Relaxed structures: MgTi

Films of MgTi with (101) faces were cut to different thicknesses. Each has the bulk's composition, and bare surfaces. The in-plane lattice was held at the bulk's, and all atoms relaxed.

MgTi (P4/nmm), relaxed in r2SCAN:
{"group": "P4/nmm", "origin": 2, "cell": {"a": 2.882, "c": 9.36}, "sites": [["Mg", "2c", 0.25, 0.25, 0.8659], ["Ti", "2c", 0.25, 0.25, 0.3963]]}

MgTi (P4/nmm), relaxed in PBEsol:
{"group": "P4/nmm", "origin": 2, "cell": {"a": 2.863, "c": 9.288}, "sites": [["Mg", "2c", 0.25, 0.25, 0.8647], ["Ti", "2c", 0.25, 0.25, 0.3965]]}

MgTi (P4/nmm), relaxed in r2SCAN+rVV10:
{"group": "P4/nmm", "origin": 2, "cell": {"a": 2.875, "c": 9.34}, "sites": [["Mg", "2c", 0.25, 0.25, 0.866], ["Ti", "2c", 0.25, 0.25, 0.3961]]}

The (101) surface of MgTi (P4/nmm), 8.2 Å film, relaxed in r2SCAN:
12
Lattice="9.7938 0 0 0 2.8823 0 0 0 20.4058" pbc="T T F"
Ti 3.984 1.441 6.769
Mg 1.109 0 6.89
Mg 7.589 1.441 7.527
Ti 5.103 0 8.702
Ti 2.768 1.441 9.192
Mg 9.63 0 9.672
Mg 6.984 1.441 10.733
Ti 4.052 0 11.214
Ti 1.718 1.441 11.704
Mg 9.025 0 12.879
Mg 5.711 1.441 13.516
Ti 2.836 0 13.637

The (101) surface of MgTi (P4/nmm), 8.2 Å film, relaxed in PBEsol:
12
Lattice="9.7191 0 0 0 2.8629 0 0 0 20.4058" pbc="T T F"
Mg 1.205 0 6.877
Ti 4.055 1.431 6.858
Mg 7.475 1.431 7.504
Ti 5.11 0 8.801
Ti 2.761 1.431 9.185
Mg 9.539 0 9.6
Mg 6.948 1.431 10.806
Ti 4.008 0 11.221
Ti 1.658 1.431 11.605
Mg 9.012 0 12.901
Ti 2.713 0 13.548
Mg 5.564 1.431 13.529

The (101) surface of MgTi (P4/nmm), 8.2 Å film, relaxed in r2SCAN+rVV10:
12
Lattice="9.7726 0 0 0 2.875 0 0 0 20.4058" pbc="T T F"
Ti 4 1.437 6.779
Mg 1.121 0 6.885
Mg 7.566 1.437 7.519
Ti 5.104 0 8.72
Ti 2.765 1.437 9.191
Mg 9.604 0 9.658
Mg 6.974 1.437 10.748
Ti 4.041 0 11.215
Ti 1.702 1.437 11.686
Mg 9.012 0 12.887
Mg 5.685 1.437 13.521
Ti 2.805 0 13.627

The (101) surface of MgTi (P4/nmm), 10.9 Å film, relaxed in r2SCAN:
16
Lattice="9.7938 0 0 0 2.8823 0 0 0 23.1415" pbc="T T F"
Ti 3.828 1.441 6.739
Mg 1.021 0 6.913
Mg 7.597 1.441 7.5
Ti 5.02 0 8.625
Ti 2.727 1.441 9.269
Mg 9.685 0 9.715
Mg 6.948 1.441 10.527
Ti 4.129 0 11.231
Ti 1.842 1.441 11.911
Mg 8.816 0 12.614
Mg 6.08 1.441 13.426
Ti 3.243 0 13.873
Ti 0.95 1.441 14.517
Mg 8.167 0 15.642
Mg 4.95 1.441 16.229
Ti 2.143 0 16.402

The (101) surface of MgTi (P4/nmm), 10.9 Å film, relaxed in PBEsol:
16
Lattice="9.7191 0 0 0 2.8629 0 0 0 23.1415" pbc="T T F"
Ti 3.855 1.431 6.806
Mg 1.067 0 6.934
Mg 7.494 1.431 7.49
Ti 4.994 0 8.686
Ti 2.707 1.431 9.288
Mg 9.621 0 9.711
Mg 6.899 1.431 10.54
Ti 4.1 0 11.246
Ti 1.825 1.431 11.896
Mg 8.745 0 12.602
Mg 6.024 1.431 13.43
Ti 3.218 0 13.854
Ti 0.931 1.431 14.456
Mg 8.151 0 15.651
Mg 4.858 1.431 16.207
Ti 2.071 0 16.336

The (101) surface of MgTi (P4/nmm), 10.9 Å film, relaxed in r2SCAN+rVV10:
16
Lattice="9.7726 0 0 0 2.875 0 0 0 23.1415" pbc="T T F"
Ti 3.827 1.437 6.748
Mg 1.02 0 6.916
Mg 7.576 1.437 7.5
Ti 5.013 0 8.636
Ti 2.72 1.437 9.273
Mg 9.663 0 9.715
Mg 6.935 1.437 10.532
Ti 4.122 0 11.234
Ti 1.835 1.437 11.908
Mg 8.795 0 12.61
Mg 6.067 1.437 13.427
Ti 3.238 0 13.869
Ti 0.945 1.437 14.505
Mg 8.154 0 15.642
Mg 4.938 1.437 16.226
Ti 2.13 0 16.393

The (101) surface of MgTi (P4/nmm), 13.7 Å film, relaxed in r2SCAN:
20
Lattice="9.7938 0 0 0 2.8823 0 0 0 25.8772" pbc="T T F"
Ti 3.792 1.441 6.723
Mg 0.99 0 6.905
Mg 7.599 1.441 7.463
Ti 5.004 0 8.596
Ti 2.719 1.441 9.273
Mg 9.705 0 9.716
Mg 6.956 1.441 10.475
Ti 4.118 0 11.23
Ti 1.843 1.441 11.969
Mg 8.858 0 12.578
Mg 6.057 1.441 13.299
Ti 3.279 0 13.908
Ti 1.004 1.441 14.647
Mg 7.959 0 15.403
Mg 5.21 1.441 16.161
Ti 2.403 0 16.605
Ti 0.117 1.441 17.281
Mg 7.316 0 18.414
Mg 4.131 1.441 18.973
Ti 1.329 0 19.154

The (101) surface of MgTi (P4/nmm), 13.7 Å film, relaxed in PBEsol:
20
Lattice="9.7191 0 0 0 2.8629 0 0 0 25.8772" pbc="T T F"
Ti 3.831 1.431 6.798
Mg 1.046 0 6.935
Mg 7.482 1.431 7.452
Ti 4.979 0 8.67
Ti 2.698 1.431 9.3
Mg 9.644 0 9.721
Mg 6.915 1.431 10.493
Ti 4.083 0 11.251
Ti 1.825 1.431 11.976
Mg 8.805 0 12.58
Mg 5.996 1.431 13.298
Ti 3.257 0 13.902
Ti 1 1.431 14.626
Mg 7.886 0 15.384
Mg 5.158 1.431 16.156
Ti 2.384 0 16.577
Ti 0.104 1.431 17.207
Mg 7.319 0 18.425
Mg 4.036 1.431 18.942
Ti 1.251 0 19.08

The (101) surface of MgTi (P4/nmm), 13.7 Å film, relaxed in r2SCAN+rVV10:
20
Lattice="9.7726 0 0 0 2.875 0 0 0 25.8772" pbc="T T F"
Ti 3.792 1.437 6.736
Mg 0.99 0 6.912
Mg 7.575 1.437 7.467
Ti 4.996 0 8.612
Ti 2.71 1.437 9.28
Mg 9.682 0 9.72
Mg 6.942 1.437 10.482
Ti 4.11 0 11.236
Ti 1.835 1.437 11.97
Mg 8.839 0 12.578
Mg 6.044 1.437 13.299
Ti 3.275 0 13.907
Ti 1 1.437 14.641
Mg 7.941 0 15.395
Mg 5.2 1.437 16.157
Ti 2.4 0 16.597
Ti 0.115 1.437 17.265
Mg 7.308 0 18.411
Mg 4.121 1.437 18.965
Ti 1.318 0 19.141

The (101) surface of MgTi (P4/nmm), 16.4 Å film, relaxed in r2SCAN:
24
Lattice="9.7938 0 0 0 2.8823 0 0 0 28.6129" pbc="T T F"
Ti 3.793 1.441 6.715
Mg 0.988 0 6.9
Mg 7.599 1.441 7.445
Ti 5.001 0 8.585
Ti 2.715 1.441 9.268
Mg 9.71 0 9.712
Mg 6.961 1.441 10.454
Ti 4.12 0 11.222
Ti 1.848 1.441 11.972
Mg 8.878 0 12.566
Mg 6.066 1.441 13.259
Ti 3.272 0 13.922
Ti 0.999 1.441 14.691
Mg 7.999 0 15.354
Mg 5.187 1.441 16.047
Ti 2.424 0 16.641
Ti 0.152 1.441 17.391
Mg 7.104 0 18.159
Mg 4.355 1.441 18.901
Ti 1.557 0 19.345
Ti 9.064 1.441 20.028
Mg 6.466 0 21.168
Mg 3.284 1.441 21.713
Ti 0.478 0 21.898

The (101) surface of MgTi (P4/nmm), 16.4 Å film, relaxed in PBEsol:
24
Lattice="9.7191 0 0 0 2.8629 0 0 0 28.6129" pbc="T T F"
Ti 3.834 1.431 6.802
Mg 1.048 0 6.942
Mg 7.474 1.431 7.445
Ti 4.974 0 8.674
Ti 2.691 1.431 9.306
Mg 9.647 0 9.727
Mg 6.92 1.431 10.482
Ti 4.083 0 11.253
Ti 1.829 1.431 11.988
Mg 8.826 0 12.577
Mg 6.01 1.431 13.266
Ti 3.246 0 13.924
Ti 0.993 1.431 14.689
Mg 7.948 0 15.347
Mg 5.133 1.431 16.036
Ti 2.41 0 16.625
Ti 0.156 1.431 17.36
Mg 7.038 0 18.13
Mg 4.311 1.431 18.886
Ti 1.548 0 19.307
Ti 8.984 1.431 19.939
Mg 6.484 0 21.168
Mg 3.191 1.431 21.671
Ti 0.406 0 21.811

The (101) surface of MgTi (P4/nmm), 16.4 Å film, relaxed in r2SCAN+rVV10:
24
Lattice="9.7726 0 0 0 2.875 0 0 0 28.6129" pbc="T T F"
Ti 3.79 1.437 6.732
Mg 0.985 0 6.911
Mg 7.571 1.437 7.452
Ti 4.99 0 8.605
Ti 2.703 1.437 9.279
Mg 9.685 0 9.719
Mg 6.945 1.437 10.464
Ti 4.11 0 11.231
Ti 1.838 1.437 11.977
Mg 8.858 0 12.569
Mg 6.053 1.437 13.262
Ti 3.268 0 13.924
Ti 0.995 1.437 14.689
Mg 7.982 0 15.351
Mg 5.177 1.437 16.044
Ti 2.424 0 16.636
Ti 0.152 1.437 17.382
Mg 7.09 0 18.149
Mg 4.35 1.437 18.894
Ti 1.559 0 19.334
Ti 9.045 1.437 20.008
Mg 6.464 0 21.161
Mg 3.278 1.437 21.702
Ti 0.472 0 21.881
